Computed properties of RuCo3Ni4Ge4 (P3m1)

This crystal was modelled from PdCo3Ni4Ge4 (P3m1; itself made from Ni2Ge by substitution) by replacing Pd by Ru.

How was it computed?
r2SCAN: meta-GGA DFT (VASP), gave the structure
PBEsol: plane-wave DFT (VASP), relaxed for itself
MACE-MPA-0: machine-learned potential, relaxed for itself

Computing times, on virtual CPUs of a shared Intel Xeon server
Method | k-points | One run
r2SCAN (VASP) | 10×10×3 | not given
PBEsol (VASP) | 10×10×3 | not given
rMS-RPBEl (VASP) | 10×10×3 | not given
MACE-MPA-0 | n/a | under 1 s on 1 CPU
PBEsol+DMFT (w2dynamics) | 10×10×4 | 25 min on 16 CPUs
One run is the wall time to compute the 12-atom cell from scratch, at fixed geometry with those k-points, plus any analysis of its bands, orbitals and charges, which differs between methods. DMFT's k-points and times are for primitive cells, which can have fewer atoms, and one run covers its bands and all the iterations of its loop.

A machine-learned potential finds that this structure, once disturbed, distorts and gains at least 51 meV per atom. r2SCAN tends to overstate a metal's moments. The density of states is a broadened average over interpolated bands, and can be 20% or more from the value at the Fermi level itself. The spins were started parallel, and another order may lie lower.

Where are the atoms?
Trigonal, P3m1 (No. 156), with a = 4.037 Å, c = 10.102 Å
Co 1c (2/3, 1/3, 0.1500), 1c (2/3, 1/3, 0.6419), 1a (0, 0, 0.5004)
Ni 1a (0, 0, 0.9987), 1a (0, 0, 0.2426), 1b (1/3, 2/3, 0.8659), 1a (0, 0, 0.7497)
Ge 1c (2/3, 1/3, 0.4030), 1b (1/3, 2/3, 0.1034), 1c (2/3, 1/3, 0.8813), 1b (1/3, 2/3, 0.6138)
Ru 1b (1/3, 2/3, 0.3494)

What is known of its stability?
At 0 K, MACE-MPA-0 finds almost no stiffness against one strain.

What does the calculation predict?
Property | Method and value
Formation energy (eV/atom) | r2SCAN gives −0.087, PBEsol gives −0.210, MACE-MPA-0 gives −0.149
Spin moment per atom (μB) | r2SCAN gives 0.30, PBEsol gives 0.08
Volume per atom (Å³) | r2SCAN gives 11.88, PBEsol gives 11.65, MACE-MPA-0 gives 12.05
Density of states within 0.4 eV of E_F (states/eV per atom) | r2SCAN gives 0.65, PBEsol gives 0.83

It has no band gap in r2SCAN, and the states at the Fermi level are mainly Ni d and Co d. Dynamical mean-field theory (PBEsol+DMFT in w2dynamics; U = 7.3 eV and J = 0.88 eV on Co d; U = 8.5 eV and J = 0.93 eV on Ni d; U = 4.7 eV and J = 0.62 eV on Ru d) describes the paramagnet at 600 K. Such results depend on U and J. The paramagnet is a Fermi liquid. It has a mass enhancement of 1.6 and no large unscreened d moment.